Monoclinic V6BC3 from first principles

V6BC3 was modelled from Cr3C2 (Cmcm) by replacing Cr by Fe, then replacing Fe by V, then replacing 25% of the C by B in an ordered pattern.

How was it computed?
We optimised the atoms and lattice with plane-wave r2SCAN in our DFT code, keeping the symmetry. We then ran the hybrid HSE06 (our DFT code) on the result. For comparison we relaxed it with PBEsol (our DFT code).

Computing times, on virtual CPUs of a shared AMD EPYC server
Method | k-points | One run
r2SCAN (our DFT code) | 11×11×5 | 87 s on 1 CPU
r2SCAN (VASP) | 11×11×5 | not given
PBEsol (our DFT code) | 11×11×5 | 56 s on 1 CPU
r2SCAN (our DFT code, second run) | 11×11×5 | 57 s on 1 CPU
HSE06 (our DFT code) | 10×10×5 | 1.9 min on 8 CPUs
One run is the wall time to compute the 10-atom cell from scratch, at fixed geometry with those k-points, plus any analysis of its bands, orbitals and charges, which differs between methods.

The formation energy's elemental references include diamond-cubic C. HSE06 tends to make a metal's bands too wide and its moments too large, so a GGA is often nearer to measurement. The density of states is a broadened average over interpolated bands, and can be 20% or more from the value at the Fermi level itself.

Where are the atoms?
The crystal is monoclinic (C2/m). Its primitive cell in POSCAR format:
V6BC3
1.0
1.4554 -4.734 0.0112
1.4554 4.734 -0.0112
0 -0.0166 7.1878
B C V
1 3 6
Direct
0 0 0
0 0 0.5
0.2621 0.7379 0.2504
0.7379 0.2621 0.7496
0.91 0.09 0.2541
0.09 0.91 0.7459
0.6432 0.3568 0.0763
0.3568 0.6432 0.9237
0.3611 0.6389 0.5726
0.6389 0.3611 0.4274

What does the calculation predict?
Method | Formation energy (eV/atom) | Volume per atom (Å³) | Bulk modulus (GPa) | Density of states within 0.4 eV of E_F (states/eV per atom)
r2SCAN | −0.542 | 9.90 | n/a | 0.46
HSE06 | n/a | n/a | n/a | 0.33
PBEsol | −0.505 | 9.71 | 275 | 0.49

It has no band gap in r2SCAN, and the states at the Fermi level are mainly V d. It has none in HSE06 either.

What is known of its stability?
At 0 K, PBEsol finds no imaginary vibration at the zone centre. Its r2SCAN energy of mixing from V3C2 and V3B2 in the Cmcm structure is +48 meV/atom.